Relaxed structures: TiPd3

The amount of Na in TiPd3 was varied, by putting it in place of one Ti atom in cells of 36 and 16 atoms. In each cell the atoms and the lattice relaxed.

Na substituting for Ti in TiPd3 (Pm-3m), 11.1% Na, relaxed in r2SCAN:
{"group": "R-3", "cell": {"a": 9.557, "c": 20.261}, "sites": [["Na", "3a", 0, 0, 0], ["Pd", "9e", 0, 0.5, 0], ["Pd", "18f", 0.0008, 0.8294, 0.8863], ["Pd", "18f", 0.0021, 0.8351, 0.2227], ["Pd", "18f", 0.0027, 0.1676, 0.4447], ["Pd", "18f", 0.0077, 0.5041, 0.3332], ["Ti", "6c", 0, 0, 0.3339], ["Ti", "18f", 0.0009, 0.3356, 0.5551]]}

Na substituting for Ti in TiPd3 (Pm-3m), 11.1% Na, relaxed in PBEsol:
{"group": "R-3", "cell": {"a": 9.491, "c": 20.126}, "sites": [["Na", "3a", 0, 0, 0], ["Pd", "9e", 0, 0.5, 0], ["Pd", "18f", 0.0006, 0.8295, 0.8864], ["Pd", "18f", 0.0018, 0.8349, 0.2227], ["Pd", "18f", 0.0024, 0.1675, 0.4446], ["Pd", "18f", 0.0073, 0.5039, 0.3332], ["Ti", "6c", 0, 0, 0.3338], ["Ti", "18f", 0.0011, 0.3357, 0.5553]]}

Na substituting for Ti in TiPd3 (Pm-3m), 25% Na, relaxed in r2SCAN:
{"group": "Im-3m", "cell": {"a": 7.821}, "sites": [["Na", "2a", 0, 0, 0], ["Pd", "24h", 0, 0.2543, 0.2543], ["Ti", "6b", 0, 0, 0.5]]}

Na substituting for Ti in TiPd3 (Pm-3m), 25% Na, relaxed in PBEsol:
{"group": "Im-3m", "cell": {"a": 7.766}, "sites": [["Na", "2a", 0, 0, 0], ["Pd", "24h", 0, 0.254, 0.254], ["Ti", "6b", 0, 0, 0.5]]}
